CaBiF6 (P3)

This crystal was modelled from CaBiF6 (R-3) by rearranging the Ca and Bi atoms into a pattern of space group P3.

We optimised the atoms and lattice with plane-wave PBEsol in GPAW, keeping the symmetry.

Computing times, on virtual CPUs of a shared Intel Xeon server
Method | k-points | One run
PBEsol (GPAW) | 6×6×2 | 9.4 min on 8 CPUs
r2SCAN (VASP) | 6×6×2 | not given
One run is the wall time to compute the 24-atom cell from scratch, at fixed geometry with those k-points, plus any analysis of its bands, orbitals and charges, which differs between methods.

The density of states is a broadened average over interpolated bands, and can be 20% or more from the value at the Fermi level itself. In PBEsol another ordering, of space group R-3, lies 15 meV/atom lower. A review of the runs doubts the density of states, as the average over energy may be far from the value at the Fermi level itself, and can even change the other way.

Property | PBEsol
Formation energy (eV/atom) | −2.704
Volume per atom (Å³) | 19.88
Density of states within 0.4 eV of E_F (states/eV per atom) | 0.22

It has no band gap in PBEsol, and the states at the Fermi level are mainly F p and Bi s. The hybrid HSE06 in the program VASP has no result, as it failed a test of convergence. The machine-learned potential SevenNet-l3i5 has no result, as it relaxes the crystal to another structure.

Trigonal, P3 (No. 143), with a = 6.052 Å, c = 15.038 Å
F 3d (0.3261, 0.2741, 0.5857), 3d (0.0189, 0.5740, 0.2480), 3d (0.2306, 0.3577, 0.9086), 3d (0.0844, 0.3362, 0.4109), 3d (0.3459, 0.1148, 0.0757), 3d (0.0096, 0.4457, 0.7579)
Ca 1a (0, 0, 0.9976), 1c (2/3, 1/3, 0.6454), 1a (0, 0, 0.5121)
Bi 1b (1/3, 2/3, 0.3414), 1c (2/3, 1/3, 0.1623), 1b (1/3, 2/3, 0.8268)